Relaxed structures from a DFT study of Bi on In's site in In2O3 (Ia-3)

They can include metastable forms and reference structures, such as a clean host or a free molecule. Learned potentials proposed many of the starting structures, and made any amorphous part.

A periodic cell (BiIn31O48, charge +2), relaxed in r2SCAN:
80
Lattice="0 0 -10.1568 0 10.1568 0 10.1568 0 0" pbc="T T T"
In 2.567 2.921 -10.128
In 2.587 7.92 -10.145
O 3.659 1.349 -9.197
O 6.506 3.756 -9.184
O 1.413 6.451 -9.176
O 8.755 8.844 -9.242
O 9.238 1.401 -8.847
O 0.961 3.661 -8.81
O 8.799 6.078 -8.752
O 6.036 6.52 -8.826
O 4.077 8.749 -8.803
O 1.311 9.239 -8.758
O 6.449 0.983 -8.745
O 3.742 4.126 -8.719
In 5.083 2.559 -7.953
In 10.141 7.568 -7.923
In 2.92 0.03 -7.591
In 7.92 0.015 -7.571
In 2.205 5.084 -7.6
In 7.266 5.096 -7.612
In 5.058 7.608 -7.27
In 0.029 2.568 -7.238
O 1.349 0.962 -6.499
O 8.822 4.119 -6.522
O 3.732 6.053 -6.496
O 9.171 8.742 -6.453
O 6.4 9.181 -6.509
O 4.125 1.439 -6.416
O 6.052 3.663 -6.425
O 0.974 6.506 -6.403
O 8.748 1.356 -6.081
O 6.492 6.422 -6.056
O 1.438 3.743 -6.033
O 3.636 8.823 -6.04
In 5.077 -0.001 -5.081
In 10.155 0 -5.081
In 2.558 2.207 -5.075
In 7.608 2.889 -5.099
In 5.077 5.078 -5.081
In 10.155 5.078 -5.081
In 2.547 7.268 -5.062
In 7.596 7.949 -5.087
O 6.519 1.333 -4.122
O 3.662 3.733 -4.106
O 8.716 6.414 -4.129
O 1.406 8.801 -4.081
O 9.18 3.65 -3.759
O 3.755 0.975 -3.653
O 0.983 1.414 -3.708
O 6.422 4.103 -3.666
O 4.102 6.493 -3.736
O 6.029 8.717 -3.746
O 8.806 9.193 -3.663
O 1.332 6.037 -3.639
In 5.096 2.548 -2.891
In 10.125 7.588 -2.924
In 2.888 5.059 -2.551
In 7.949 5.072 -2.562
In 2.234 10.142 -2.591
In 7.235 10.125 -2.57
In 0.014 2.588 -2.239
In 5.072 7.597 -2.209
O 8.843 0.917 -1.403
O 6.077 1.407 -1.359
O 1.355 4.078 -1.41
O 6.413 6.03 -1.442
O 9.193 6.496 -1.352
O 3.705 9.172 -1.417
O 4.118 3.636 -1.335
O 0.916 8.756 -1.315
O 8.742 3.706 -0.987
O 3.65 6.4 -0.978
O 6.495 8.807 -0.965
O 1.4 1.312 -0.92
In 5.077 0 -0.003
Bi 10.156 0.001 -0.002
In 7.568 2.236 -0.017
In 5.078 5.078 -0.003
In 10.155 5.078 -0.003
In 7.587 7.236 -0.033

A periodic cell (BiIn31O48), relaxed in r2SCAN:
80
Lattice="0 0 -10.1568 0 10.1568 0 10.1568 0 0" pbc="T T T"
In 7.598 7.248 -10.15
In 2.587 7.916 -10.139
O 3.636 1.326 -9.194
O 6.488 3.741 -9.193
O 1.424 6.396 -9.184
O 8.636 8.754 -9.078
O 9.097 1.498 -8.782
O 0.974 3.628 -8.832
O 6.036 6.483 -8.814
O 4.135 8.723 -8.816
O 6.404 0.973 -8.743
O 3.74 4.101 -8.74
O 8.813 6.013 -8.736
O 1.383 9.091 -8.662
In 5.07 2.532 -7.969
In 10.13 7.57 -7.927
In 7.925 0.022 -7.579
In 2.199 5.061 -7.627
In 7.267 5.066 -7.618
In 2.9 10.14 -7.607
In 10.148 2.553 -7.267
In 5.088 7.605 -7.273
O 1.335 0.965 -6.531
O 8.81 4.114 -6.5
O 3.742 6.033 -6.514
O 6.412 9.179 -6.491
O 4.11 1.418 -6.429
O 6.042 3.644 -6.426
O 0.975 6.48 -6.419
O 9.185 8.731 -6.4
O 1.427 3.731 -6.057
O 8.733 1.342 -6.03
O 6.51 6.413 -6.046
O 3.667 8.802 -6.045
In 2.541 2.191 -5.098
In 7.615 2.886 -5.079
In 0.003 5.072 -5.089
In 5.082 5.072 -5.086
In 2.549 7.259 -5.093
In 7.622 7.956 -5.072
In 0.004 10.153 -5.083
In 5.079 10.152 -5.088
O 6.492 1.345 -4.132
O 3.653 3.733 -4.125
O 8.736 6.414 -4.117
O 1.432 8.804 -4.144
O 0.984 1.416 -3.763
O 9.188 3.668 -3.756
O 3.749 0.965 -3.679
O 6.422 4.112 -3.657
O 1.353 6.027 -3.675
O 4.121 6.502 -3.746
O 6.05 8.728 -3.746
O 8.828 9.18 -3.636
In 5.075 2.539 -2.9
In 0.017 7.589 -2.91
In 7.257 0.008 -2.57
In 2.895 5.079 -2.553
In 2.239 10.122 -2.588
In 7.965 5.087 -2.546
In 0.029 2.579 -2.244
In 5.095 7.613 -2.202
O 8.763 1.08 -1.532
O 6.022 1.422 -1.354
O 4.122 3.657 -1.358
O 1.351 4.126 -1.435
O 6.422 6.041 -1.431
O 1.085 8.63 -1.402
O 3.767 9.175 -1.428
O 9.19 6.523 -1.339
O 1.505 1.375 -1.067
O 8.739 3.759 -0.983
O 3.675 6.402 -0.979
O 6.532 8.819 -0.979
In 7.578 2.231 -0.036
In 2.561 2.891 -0.018
In 0.004 5.075 -0.008
In 5.079 5.07 -0.008
In 5.085 10.149 -0.006
Bi 10.144 10.135 -0.024

A periodic cell (BiIn31O48, charge +1, atomic moments summing to 0.9 μB), relaxed in r2SCAN:
80
Lattice="0 0 -10.1568 0 10.1568 0 10.1568 0 0" pbc="T T T"
In 2.563 2.91 -10.15
In 2.585 7.92 -10.139
O 3.645 1.34 -9.192
O 6.495 3.752 -9.185
O 1.417 6.423 -9.178
O 8.696 8.804 -9.159
O 9.156 1.46 -8.807
O 0.966 3.646 -8.819
O 6.035 6.506 -8.817
O 4.106 8.739 -8.808
O 6.422 0.981 -8.741
O 3.739 4.117 -8.728
O 8.804 6.05 -8.741
O 1.351 9.157 -8.699
In 5.074 2.548 -7.958
In 10.136 7.571 -7.923
In 2.909 0.008 -7.595
In 7.919 0.02 -7.573
In 2.2 5.075 -7.611
In 7.265 5.085 -7.613
In 5.07 7.61 -7.269
In 0.008 2.565 -7.249
O 1.339 0.967 -6.513
O 8.813 4.121 -6.508
O 3.735 6.045 -6.502
O 6.403 9.183 -6.498
O 4.116 1.431 -6.419
O 6.045 3.656 -6.423
O 0.973 6.496 -6.407
O 9.174 8.738 -6.425
O 8.738 1.351 -6.052
O 1.43 3.74 -6.042
O 6.498 6.42 -6.049
O 3.649 8.815 -6.038
In -0.001 -0.001 -5.081
In 5.077 -0.001 -5.081
In 2.547 2.201 -5.084
In 7.609 2.89 -5.088
In 5.077 5.078 -5.081
In 10.155 5.079 -5.081
In 2.545 7.266 -5.074
In 7.606 7.955 -5.077
O 6.505 1.341 -4.123
O 3.656 3.736 -4.114
O 8.724 6.417 -4.12
O 1.417 8.805 -4.109
O 9.182 3.661 -3.755
O 3.751 0.974 -3.663
O 0.98 1.418 -3.736
O 6.42 4.11 -3.659
O 1.34 6.035 -3.653
O 4.11 6.499 -3.739
O 6.038 8.725 -3.743
O 8.815 9.189 -3.649
In 5.084 2.546 -2.893
In 10.147 7.592 -2.913
In 7.954 5.082 -2.551
In 2.235 10.136 -2.588
In 7.245 10.147 -2.567
In 2.889 5.071 -2.55
In 0.019 2.585 -2.239
In 5.081 7.607 -2.204
O 8.803 0.999 -1.462
O 6.049 1.418 -1.354
O 1.35 4.107 -1.421
O 6.415 6.039 -1.434
O 0.998 8.697 -1.354
O 3.732 9.175 -1.421
O 4.119 3.65 -1.344
O 9.188 6.51 -1.343
O 1.459 1.351 -1.002
O 8.737 3.734 -0.984
O 3.66 6.404 -0.976
O 6.509 8.816 -0.97
In 5.077 0 -0.003
Bi 10.156 0 -0.002
In 7.57 2.236 -0.023
In 5.077 5.077 -0.003
In 10.155 5.078 -0.003
In 7.591 7.246 -0.011

A periodic cell (BiIn31O48, charge +2), relaxed in r2SCAN:
80
Lattice="0 0 -10.1568 0 10.1568 0 10.1568 0 0" pbc="T T T"
O 3.603 1.306 -9.161
O 6.514 3.746 -9.193
O 1.413 6.453 -9.176
O 8.77 8.811 -9.184
O 9.182 1.418 -8.824
O 0.965 3.673 -8.821
O 6.033 6.514 -8.831
O 4.091 8.76 -8.784
O 6.394 0.97 -8.736
O 3.737 4.081 -8.738
O 8.8 6.038 -8.739
O 1.37 9.216 -8.705
In 5.119 2.578 -7.976
In 10.111 7.572 -7.935
In 7.959 -0.001 -7.62
In 2.201 5.078 -7.62
In 7.272 5.078 -7.62
Bi 2.908 10.154 -7.619
In 10.111 2.583 -7.303
In 5.118 7.578 -7.264
O 1.371 0.941 -6.536
O 4.091 1.397 -6.458
O 8.8 4.118 -6.501
O 3.736 6.074 -6.501
O 6.394 9.186 -6.504
O 6.033 3.641 -6.408
O 0.966 6.482 -6.419
O 9.181 8.738 -6.416
O 8.77 1.344 -6.056
O 1.414 3.702 -6.064
O 3.605 8.848 -6.077
O 6.514 6.409 -6.047
In 7.629 2.886 -5.072
In 5.089 5.088 -5.065
In 10.148 5.067 -5.072
In 2.508 7.237 -5.059
In 7.623 7.945 -5.068
In 2.521 2.234 -5.022
In 10.121 10.141 -5.041
In 5.117 10.155 -5.041
O 6.514 1.343 -4.115
O 3.663 3.748 -4.111
O 8.735 6.413 -4.11
O 1.431 8.813 -4.114
O 0.967 1.412 -3.752
O 3.743 0.971 -3.682
O 9.191 3.647 -3.743
O 6.423 4.111 -3.656
O 4.102 6.518 -3.745
O 6.046 8.724 -3.737
O 1.332 6.034 -3.648
O 8.809 9.171 -3.638
In 5.093 2.554 -2.884
In 10.154 7.604 -2.879
In 2.206 -0.001 -2.542
In 7.281 0 -2.541
In 2.881 5.078 -2.541
In 7.965 5.077 -2.542
In 10.154 2.551 -2.205
In 5.093 7.601 -2.198
O 8.81 0.985 -1.445
O 1.332 4.121 -1.435
O 6.424 6.044 -1.428
O 3.743 9.185 -1.402
O 6.046 1.431 -1.346
O 4.101 3.637 -1.338
O 9.191 6.509 -1.341
O 0.966 8.743 -1.331
O 1.432 1.342 -0.969
O 8.736 3.742 -0.974
O 3.664 6.407 -0.973
O 6.516 8.812 -0.968
In 2.521 7.92 -0.061
In 5.118 0 -0.043
In 10.121 0.014 -0.043
In 7.623 2.211 -0.017
In 2.509 2.919 -0.024
In 5.09 5.066 -0.018
In 10.147 5.088 -0.011
In 7.628 7.268 -0.01

A periodic cell (BiIn31O48), relaxed in r2SCAN:
80
Lattice="0 0 -10.1568 0 10.1568 0 10.1568 0 0" pbc="T T T"
O 3.731 1.384 -9.266
O 6.514 3.738 -9.194
O 1.421 6.397 -9.195
O 8.688 8.805 -9.19
O 4.148 8.632 -8.889
O 9.186 1.417 -8.82
O 0.97 3.642 -8.817
O 6.062 6.483 -8.818
O 1.254 9.117 -8.817
O 6.415 0.962 -8.734
O 3.74 4.112 -8.735
O 8.814 6.028 -8.745
In 5.103 2.561 -7.961
In 10.12 7.588 -7.966
In 7.955 0 -7.62
In 2.199 5.078 -7.62
In 7.279 5.077 -7.62
Bi 2.862 10.155 -7.62
In 10.119 2.567 -7.274
In 5.103 7.595 -7.277
O 8.814 4.128 -6.495
O 3.74 6.043 -6.505
O 6.415 9.194 -6.505
O 1.255 1.038 -6.425
O 6.062 3.673 -6.421
O 0.971 6.513 -6.423
O 9.186 8.739 -6.42
O 4.147 1.525 -6.35
O 8.691 1.351 -6.048
O 1.422 3.759 -6.045
O 6.514 6.417 -6.046
O 3.731 8.77 -5.973
In 5.104 0.024 -5.057
In 7.614 2.898 -5.07
In 0.002 5.089 -5.078
In 5.082 5.081 -5.079
In 2.542 7.262 -5.066
In 7.615 7.964 -5.083
In 10.11 0.022 -5.045
In 2.52 2.234 -5.035
O 6.514 1.352 -4.094
O 3.659 3.752 -4.097
O 8.73 6.422 -4.115
O 1.416 8.825 -4.133
O 0.961 1.43 -3.71
O 9.193 3.659 -3.736
O 6.42 4.116 -3.652
O 1.343 6.047 -3.652
O 4.116 6.496 -3.738
O 6.055 8.734 -3.737
O 3.735 0.98 -3.643
O 8.806 9.183 -3.646
In 5.083 2.545 -2.876
In 10.154 7.612 -2.899
In 2.194 -0.001 -2.542
In 7.271 -0.001 -2.541
In 2.886 5.078 -2.542
In 7.965 5.078 -2.542
In 10.153 2.542 -2.185
In 5.083 7.61 -2.206
O 8.806 0.972 -1.436
O 1.342 4.108 -1.432
O 6.42 6.039 -1.432
O 0.961 8.725 -1.375
O 3.735 9.175 -1.44
O 6.055 1.421 -1.345
O 4.115 3.658 -1.346
O 9.193 6.498 -1.347
O 1.417 1.331 -0.951
O 8.73 3.734 -0.969
O 3.659 6.403 -0.986
O 6.514 8.802 -0.989
In 7.615 2.192 0
In 2.542 2.893 -0.018
In 0.002 5.068 -0.006
In 5.082 5.074 -0.004
In 7.612 7.258 -0.012
In 2.52 7.921 -0.048
In 5.104 10.131 -0.026
In 10.11 10.133 -0.038

A periodic cell (BiIn31O48, charge +1, atomic moments summing to 0.9 μB), relaxed in r2SCAN:
80
Lattice="0 0 -10.1568 0 10.1568 0 10.1568 0 0" pbc="T T T"
O 3.671 1.345 -9.22
O 6.511 3.739 -9.198
O 1.412 6.422 -9.19
O 8.724 8.805 -9.192
O 9.181 1.414 -8.825
O 0.965 3.653 -8.822
O 6.043 6.496 -8.829
O 4.112 8.69 -8.84
O 1.3 9.16 -8.77
O 6.402 0.963 -8.739
O 3.734 4.095 -8.74
O 8.803 6.03 -8.745
In 5.108 2.567 -7.974
In 10.112 7.578 -7.954
In 2.196 5.075 -7.624
In 7.271 5.074 -7.624
Bi 2.878 10.153 -7.623
In 7.953 10.154 -7.623
In 10.112 2.572 -7.292
In 5.107 7.584 -7.274
O 1.302 0.99 -6.479
O 8.803 4.12 -6.502
O 3.735 6.054 -6.506
O 6.402 9.187 -6.508
O 4.113 1.461 -6.407
O 6.043 3.654 -6.418
O 0.965 6.496 -6.425
O 9.18 8.736 -6.421
O 8.726 1.345 -6.054
O 1.412 3.729 -6.057
O 6.511 6.41 -6.05
O 3.671 8.806 -6.027
In 5.106 0.009 -5.053
In 7.617 2.889 -5.075
In 5.082 5.082 -5.076
In 10.149 5.076 -5.079
In 2.522 7.248 -5.067
In 7.615 7.951 -5.079
In 10.112 0 -5.046
In 2.516 2.232 -5.032
O 6.509 1.345 -4.108
O 3.657 3.747 -4.108
O 8.728 6.415 -4.116
O 1.42 8.816 -4.126
O 3.735 0.973 -3.665
O 0.959 1.419 -3.734
O 9.188 3.651 -3.743
O 6.418 4.111 -3.657
O 1.334 6.038 -3.653
O 4.105 6.505 -3.746
O 6.046 8.726 -3.741
O 8.804 9.173 -3.646
In 5.084 2.547 -2.883
In 10.15 7.605 -2.892
In 2.879 5.074 -2.546
In 7.961 5.075 -2.545
In 2.196 10.153 -2.545
In 7.271 10.153 -2.545
In 10.15 2.544 -2.198
In 5.084 7.603 -2.206
O 8.804 0.975 -1.445
O 1.334 4.111 -1.437
O 6.418 6.038 -1.433
O 0.959 8.73 -1.356
O 3.735 9.177 -1.426
O 6.046 1.422 -1.349
O 4.104 3.645 -1.345
O 9.189 6.5 -1.347
O 1.421 1.332 -0.964
O 8.729 3.735 -0.975
O 3.658 6.402 -0.983
O 6.51 8.804 -0.982
In 2.516 7.918 -0.059
In 7.616 2.198 -0.012
In 2.522 2.902 -0.024
In 5.081 5.068 -0.015
In 10.149 5.074 -0.012
In 7.617 7.259 -0.015
In 5.107 10.141 -0.037
In 10.111 10.149 -0.045

A periodic cell (BiIn63O96, charge +2), relaxed in r2SCAN:
160
Lattice="-10.1568 -10.1568 0 -10.1568 0 -10.1568 0 -10.1568 -10.1568" pbc="T T T"
O -11.536 -11.503 -19.341
O -14.268 -13.814 -18.975
O -16.582 -16.243 -18.897
In -13.045 -15.232 -17.768
In -12.352 -10.156 -17.774
In -10.2 -7.574 -17.457
In -15.242 -12.695 -17.437
O -16.579 -14.276 -16.662
O -13.887 -11.129 -16.661
O -8.782 -9.215 -16.693
O -16.221 -18.917 -16.619
O -14.285 -16.676 -16.568
O -11.119 -11.578 -16.573
O -18.904 -16.613 -16.217
O -13.817 -13.897 -16.207
O -11.536 -8.809 -16.208
In -12.694 -17.432 -15.234
In -15.234 -15.224 -15.23
In -10.169 -15.248 -15.231
In -17.779 -13.038 -15.235
In -12.707 -12.362 -15.232
In -10.19 -10.175 -15.204
In -5.046 -10.156 -15.192
In -7.641 -7.923 -15.18
O -13.813 -18.971 -14.26
O -16.655 -16.574 -14.267
O -11.585 -13.896 -14.268
O -8.729 -11.499 -14.285
O -13.805 -8.816 -14.273
O -11.136 -16.663 -13.895
O -16.211 -13.813 -13.891
O -14.27 -11.577 -13.893
O -9.197 -8.744 -13.917
O -11.122 -6.508 -13.898
O -13.898 -16.204 -13.814
O -18.975 -14.267 -13.809
O -8.83 -14.275 -13.802
O -11.506 -11.139 -13.803
O -6.426 -9.184 -13.843
In -15.227 -17.766 -13.029
In -10.164 -12.704 -13.031
In -17.438 -15.236 -12.696
In -12.358 -15.236 -12.695
In -13.04 -10.152 -12.705
In -7.961 -10.166 -12.696
In -2.882 -10.162 -12.686
In -12.353 -5.079 -12.695
In -10.163 -17.765 -12.36
In -15.228 -12.705 -12.363
In -10.16 -7.615 -12.353
In -5.082 -12.699 -12.343
O -11.505 -19.331 -11.589
O -8.829 -16.194 -11.591
O -13.898 -14.267 -11.577
O -6.417 -11.124 -11.589
O -11.502 -9.186 -11.588
O -8.818 -6.046 -11.581
O -11.136 -13.809 -11.496
O -19.353 -11.568 -11.474
O -9.189 -11.582 -11.505
O -16.583 -11.13 -11.548
O -14.272 -8.722 -11.496
O -4.113 -8.735 -11.498
O -6.054 -6.503 -11.501
O -11.121 -3.65 -11.493
O -11.585 -16.574 -11.123
O -16.657 -13.898 -11.125
O -6.508 -13.901 -11.128
O -13.814 -11.5 -11.13
O -3.648 -11.497 -11.118
O -8.737 -8.816 -11.142
O -11.582 -6.417 -11.13
In -10.19 -20.294 -10.187
In -7.651 -17.394 -10.179
In -10.168 -15.223 -10.16
In -12.694 -13.038 -10.159
In -17.798 -12.391 -10.212
In -7.622 -12.353 -10.157
In -15.202 -10.158 -10.2
In -10.163 -10.159 -10.16
In -5.082 -10.156 -10.151
In -12.687 -7.955 -10.165
In -2.55 -7.951 -10.16
In -7.623 -7.277 -10.155
In -10.16 -5.08 -10.16
In -5.078 -5.09 -10.162
In -12.695 -2.884 -10.16
O -8.734 -13.898 -9.186
O -11.597 -11.493 -9.184
O -16.718 -8.853 -9.161
O -6.505 -8.812 -9.186
O -13.803 -6.414 -9.195
O -3.659 -6.415 -9.184
O -8.747 -3.7 -9.174
O -9.192 -16.653 -8.818
O -14.285 -13.794 -8.824
O -16.22 -11.553 -8.774
O -6.054 -11.581 -8.82
O -11.146 -8.734 -8.818
O -0.963 -8.736 -8.818
O -9.192 -6.492 -8.816
O -11.508 -14.264 -8.73
O -8.827 -11.127 -8.735
O -13.937 -9.19 -8.734
O -3.73 -9.184 -8.73
O -6.422 -6.038 -8.729
O -11.507 -4.118 -8.734
O -8.782 -0.94 -8.699
In -10.164 -12.696 -7.957
In -15.197 -7.578 -7.981
In -5.085 -7.619 -7.954
In -10.2 -2.581 -7.935
In -7.96 -15.232 -7.619
Bi -17.408 -10.157 -7.617
In -12.364 -10.157 -7.617
In -7.284 -10.156 -7.618
In -7.961 -5.081 -7.616
In -2.888 -5.08 -7.622
In -10.163 -7.62 -7.278
In -5.042 -2.578 -7.254
O -13.937 -11.123 -6.501
O -8.827 -9.187 -6.5
O -11.509 -6.051 -6.505
O -1.351 -6.038 -6.5
O -6.426 -4.07 -6.495
O -9.192 -13.821 -6.418
O -11.145 -11.581 -6.417
O -6.055 -8.733 -6.416
O -4.112 -6.497 -6.417
O -9.194 -3.66 -6.417
O -6.507 -11.502 -6.05
O -11.598 -8.822 -6.05
O -6.562 -1.303 -6.075
O -8.735 -6.415 -6.049
O -3.647 -3.74 -6.039
In -12.686 -12.358 -5.069
In -10.162 -10.155 -5.074
In -5.082 -10.158 -5.085
In -7.623 -7.96 -5.078
In -2.539 -7.271 -5.075
In -5.08 -5.081 -5.071
In -0.003 -5.077 -5.073
In -7.653 -2.918 -5.057
O -8.735 -11.498 -4.093
O -6.507 -6.412 -4.109
O -1.424 -3.74 -4.103
O -9.19 -8.73 -3.73
O -3.74 -6.048 -3.651
O -6.057 -3.637 -3.748
O -4.114 -1.433 -3.738
O -11.501 -11.126 -3.646
O -6.417 -9.189 -3.646
In -10.16 -12.698 -2.88
In -5.081 -7.614 -2.893
In -7.961 -10.147 -2.54
In -7.276 -5.078 -2.54
O -3.74 -4.108 -1.427
O -6.056 -6.52 -1.332
O -8.728 -8.814 -0.951
In -5.079 -5.075 -0.007

A periodic cell (BiIn63O96), relaxed in r2SCAN:
160
Lattice="-10.1568 -10.1568 0 -10.1568 0 -10.1568 0 -10.1568 -10.1568" pbc="T T T"
O -11.625 -11.505 -19.344
O -14.274 -13.812 -18.972
O -16.582 -16.199 -18.889
In -13.041 -15.228 -17.772
In -12.367 -10.156 -17.774
In -15.241 -12.695 -17.432
In -10.194 -7.593 -17.424
O -16.577 -14.266 -16.659
O -13.903 -11.126 -16.66
O -14.252 -16.642 -16.576
O -11.129 -11.575 -16.577
O -8.897 -9.121 -16.583
O -16.169 -18.795 -16.51
O -18.898 -16.555 -16.2
O -13.814 -13.889 -16.205
O -11.626 -8.81 -16.204
In -15.212 -20.291 -15.21
In -12.692 -17.421 -15.234
In -15.234 -15.23 -15.235
In -17.775 -13.038 -15.237
In -12.701 -12.352 -15.239
In -10.202 -10.134 -15.206
In -7.639 -7.922 -15.193
O -13.798 -18.961 -14.251
O -16.655 -16.562 -14.253
O -11.581 -13.892 -14.269
O -8.74 -11.489 -14.279
O -13.821 -8.815 -14.264
O -11.122 -16.655 -13.894
O -16.206 -13.808 -13.899
O -14.269 -11.58 -13.898
O -9.197 -8.729 -13.866
O -11.13 -6.502 -13.892
O -13.893 -16.199 -13.81
O -18.973 -14.264 -13.81
O -8.818 -14.266 -13.806
O -11.508 -11.131 -13.803
O -6.425 -9.177 -13.798
In -15.232 -17.767 -13.031
In -10.158 -12.696 -13.04
In -17.432 -15.236 -12.697
In -12.35 -15.235 -12.696
In -13.044 -10.154 -12.7
In -7.964 -10.156 -12.69
In -2.887 -10.161 -12.691
In -12.358 -5.079 -12.696
In -10.158 -17.773 -12.352
In -15.233 -12.703 -12.36
In -5.085 -12.695 -12.354
In -10.164 -7.615 -12.338
O -11.508 -19.338 -11.59
O -8.818 -16.203 -11.587
O -13.893 -14.271 -11.581
O -16.582 -11.136 -11.594
O -6.424 -11.127 -11.581
O -11.501 -9.192 -11.579
O -8.816 -6.049 -11.582
O -11.121 -13.815 -11.498
O -19.354 -11.583 -11.527
O -9.191 -11.582 -11.501
O -14.262 -8.734 -11.503
O -4.112 -8.733 -11.494
O -6.05 -6.507 -11.492
O -11.13 -3.656 -11.5
O -11.582 -16.579 -11.123
O -16.656 -13.91 -11.14
O -6.51 -13.892 -11.125
O -13.798 -11.509 -11.14
O -3.665 -11.499 -11.128
O -8.737 -8.817 -11.115
O -11.589 -6.421 -11.124
In -7.619 -17.416 -10.173
In -10.156 -15.238 -10.155
In -5.085 -15.232 -10.156
In -12.691 -13.049 -10.158
In -17.796 -12.392 -10.201
In -7.621 -12.351 -10.155
In -15.212 -10.18 -10.181
In -10.16 -10.159 -10.155
In -5.085 -10.156 -10.156
In -12.699 -7.965 -10.157
In -2.545 -7.962 -10.153
In -7.62 -7.276 -10.154
In -10.16 -5.087 -10.159
In -5.078 -5.084 -10.156
In -12.712 -2.889 -10.164
O -16.585 -8.771 -9.262
O -8.734 -13.894 -9.188
O -11.585 -11.502 -9.188
O -6.507 -8.817 -9.186
O -13.804 -6.413 -9.192
O -3.656 -6.425 -9.186
O -8.739 -3.758 -9.192
O -16.172 -11.676 -8.881
O -9.189 -16.664 -8.811
O -14.251 -13.828 -8.815
O -6.052 -11.581 -8.816
O -11.129 -8.734 -8.816
O -0.974 -8.739 -8.815
O -9.192 -6.51 -8.815
O -8.896 -1.034 -8.81
O -11.494 -14.272 -8.73
O -8.82 -11.126 -8.733
O -13.896 -9.195 -8.728
O -3.746 -9.188 -8.733
O -6.421 -6.049 -8.732
O -11.51 -4.12 -8.743
In -10.159 -12.696 -7.961
In -15.213 -7.592 -7.962
In -5.083 -7.62 -7.96
In -10.192 -2.563 -7.968
In -7.964 -15.23 -7.615
Bi -17.461 -10.156 -7.617
In -12.348 -10.157 -7.617
In -7.278 -10.156 -7.619
In -7.964 -5.083 -7.62
In -2.885 -5.084 -7.619
In -10.158 -7.619 -7.274
In -5.057 -2.565 -7.273
O -13.896 -11.118 -6.506
O -8.819 -9.188 -6.503
O -11.493 -6.043 -6.505
O -1.354 -6.036 -6.491
O -6.426 -4.114 -6.503
O -9.192 -13.803 -6.419
O -11.129 -11.581 -6.419
O -6.053 -8.733 -6.42
O -4.118 -6.5 -6.42
O -9.188 -3.649 -6.423
O -6.508 -11.497 -6.051
O -11.585 -8.812 -6.045
O -8.734 -6.42 -6.047
O -3.648 -3.743 -6.042
O -6.428 -1.386 -5.971
In -12.698 -12.348 -5.078
In -10.16 -10.155 -5.08
In -5.085 -10.157 -5.08
In -7.621 -7.962 -5.08
In -2.556 -7.268 -5.072
In -10.155 -5.076 -5.08
In -5.085 -5.081 -5.08
In -0.004 -5.069 -5.074
In -7.618 -2.896 -5.061
O -8.736 -11.496 -4.12
O -6.509 -6.422 -4.112
O -1.432 -3.736 -4.11
O -11.501 -11.121 -3.656
O -6.424 -9.186 -3.654
O -9.192 -8.73 -3.735
O -3.746 -6.045 -3.652
O -6.046 -3.664 -3.731
O -4.105 -1.422 -3.732
In -10.164 -12.698 -2.896
In -5.085 -7.618 -2.882
In -7.964 -10.157 -2.546
In -7.272 -5.079 -2.54
O -3.746 -4.111 -1.427
O -6.046 -6.494 -1.348
O -8.741 -8.824 -0.958
In -0.046 -0.022 -0.031
